Orthorhombic MgBe5NiO8 from first principles

This crystal was modelled from Mg6NiO8 (Fm-3m) by replacing 83.3% of the Mg by Be in an ordered pattern.

HSE06: hybrid DFT (our DFT code), gave the structure
r2SCAN: meta-GGA DFT (our DFT code), relaxed for itself
MACE-MPA-0+D3(BJ): machine-learned potential, relaxed for itself
HSE12: hybrid DFT (our DFT code), relaxed for itself

Computing times, on virtual CPUs of a shared AMD EPYC server
Method | k-points | One run
HSE06 (our DFT code) | 5×5×5 | 46 s on 2 CPUs
r2SCAN (our DFT code) | 5×5×5 | 29 s on 1 CPU
HSE12 (our DFT code) | 3×3×3 | 31 s on 1 CPU
MACE-MPA-0+D3(BJ) | n/a | under 1 s on 1 CPU
One run is the wall time to compute the 15-atom cell from scratch, at fixed geometry with those k-points, plus any analysis of its bands, orbitals and charges, which differs between methods. Semilocal runs correct the energies, forces and stresses of HSE12 (our DFT code) for a coarse k-mesh, and a single run's time leaves them out.

A machine-learned potential finds that this structure, once disturbed, distorts and gains at least 147 meV per atom. The properties listed below are for a state with no moment on Ni. HSE12 is a refit of the screened hybrid HSE06, with more exact exchange.

Orthorhombic, Immm (No. 71), with a = 5.251 Å, b = 5.362 Å, c = 7.532 Å
O 4j (1/2, 0, 0.242), 8n (0.253, 0.229, 0), 4i (0, 0, 0.241)
Be 8k (1/4, 1/4, 1/4), 2b (1/2, 0, 0)
Mg 2d (0, 1/2, 0)
Ni 2a (0, 0, 0)

Mg has 6 O at 1.94 to 1.97 Å; Be has 6 O at 1.79 to 1.89 Å; Ni has 6 O at 1.81 Å.

Property | Method and value
Band gap (eV) | HSE06 gives 3.42, r2SCAN gives 1.97, HSE12 gives 3.96
Formation energy (eV/atom) | HSE06 gives −2.023, r2SCAN gives −2.157
Volume per atom (Å³) | HSE06 gives 7.07, r2SCAN gives 7.13, MACE-MPA-0+D3(BJ) gives 7.27, HSE12 gives 7.02
Harmonic-mean electron mass (m_e) | r2SCAN gives 0.905
Harmonic-mean hole mass (m_e) | r2SCAN gives 1.08

In HSE06 the gap is indirect. AK13 in the program VASP disagrees on the harmonic-mean electron mass, giving 1.177 m_e.

At 0 K, HSE06 finds a vibration that is very soft or unstable.